Relaxed structures: HfZr2TiO8

In HfZr2TiO8, every Ti atom was replaced by Si, V, Ge or Nb. Each began in the structure of HfZr2TiO8, and the atoms and the lattice relaxed within its symmetry.

HfZr2SiO8 (Pmm2), unstable to distortion according to a learned potential, relaxed in PBE (VASP):
{"group": "Pmm2", "cell": {"a": 3.485, "b": 3.513, "c": 10.737}, "sites": [["Hf", "1d", 0.5, 0.5, 0.246], ["O", "1b", 0, 0.5, 0.0745], ["O", "1b", 0, 0.5, 0.3387], ["O", "1b", 0, 0.5, 0.5936], ["O", "1b", 0, 0.5, 0.8449], ["O", "1c", 0.5, 0, 0.1562], ["O", "1c", 0.5, 0, 0.4033], ["O", "1c", 0.5, 0, 0.6587], ["O", "1c", 0.5, 0, 0.9287], ["Si", "1a", 0, 0, 0.0028], ["Zr", "1a", 0, 0, 0.4995], ["Zr", "1d", 0.5, 0.5, 0.753]]}

HfZr2VO8 (Pmm2), spin-polarized, unstable to distortion according to a learned potential, relaxed in PBE (VASP):
{"group": "Pmm2", "cell": {"a": 3.551, "b": 3.555, "c": 10.432}, "sites": [["Hf", "1d", 0.5, 0.5, 0.2442], ["O", "1b", 0, 0.5, 0.087], ["O", "1b", 0, 0.5, 0.3414], ["O", "1b", 0, 0.5, 0.598], ["O", "1b", 0, 0.5, 0.8533], ["O", "1c", 0.5, 0, 0.1485], ["O", "1c", 0.5, 0, 0.3999], ["O", "1c", 0.5, 0, 0.6567], ["O", "1c", 0.5, 0, 0.9153], ["V", "1a", 0, 0, 0.001], ["Zr", "1a", 0, 0, 0.4991], ["Zr", "1d", 0.5, 0.5, 0.7556]]}

HfZr2GeO8 (Pmm2), unstable to distortion according to a learned potential, relaxed in PBE (VASP):
{"group": "Pmm2", "cell": {"a": 3.541, "b": 3.557, "c": 10.721}, "sites": [["Ge", "1a", 0, 0, 0.002], ["Hf", "1d", 0.5, 0.5, 0.2487], ["O", "1b", 0, 0.5, 0.0834], ["O", "1b", 0, 0.5, 0.3403], ["O", "1b", 0, 0.5, 0.5928], ["O", "1b", 0, 0.5, 0.8422], ["O", "1c", 0.5, 0, 0.1591], ["O", "1c", 0.5, 0, 0.4046], ["O", "1c", 0.5, 0, 0.6574], ["O", "1c", 0.5, 0, 0.9192], ["Zr", "1a", 0, 0, 0.4994], ["Zr", "1d", 0.5, 0.5, 0.7508]]}

HfZr2NbO8 (Pmm2), relaxed in PBE (VASP):
{"group": "Pmm2", "cell": {"a": 3.6, "b": 3.6, "c": 10.428}, "sites": [["Hf", "1d", 0.5, 0.5, 0.2473], ["Nb", "1a", 0, 0, 0.0007], ["O", "1b", 0, 0.5, 0.0944], ["O", "1b", 0, 0.5, 0.3442], ["O", "1b", 0, 0.5, 0.5981], ["O", "1b", 0, 0.5, 0.852], ["O", "1c", 0.5, 0, 0.1499], ["O", "1c", 0.5, 0, 0.4], ["O", "1c", 0.5, 0, 0.6539], ["O", "1c", 0.5, 0, 0.9076], ["Zr", "1a", 0, 0, 0.4992], ["Zr", "1d", 0.5, 0.5, 0.7527]]}

HfZr2SiO8 (Pmm2), held on the lattice of HfZr2TiO8, relaxed in PBE (VASP):
{"group": "Pmm2", "cell": {"a": 3.562, "b": 3.566, "c": 10.513}, "sites": [["Hf", "1d", 0.5, 0.5, 0.2464], ["O", "1b", 0, 0.5, 0.0772], ["O", "1b", 0, 0.5, 0.339], ["O", "1b", 0, 0.5, 0.5942], ["O", "1b", 0, 0.5, 0.8455], ["O", "1c", 0.5, 0, 0.156], ["O", "1c", 0.5, 0, 0.4036], ["O", "1c", 0.5, 0, 0.6587], ["O", "1c", 0.5, 0, 0.925], ["Si", "1a", 0, 0, 0.0016], ["Zr", "1a", 0, 0, 0.4993], ["Zr", "1d", 0.5, 0.5, 0.7536]]}
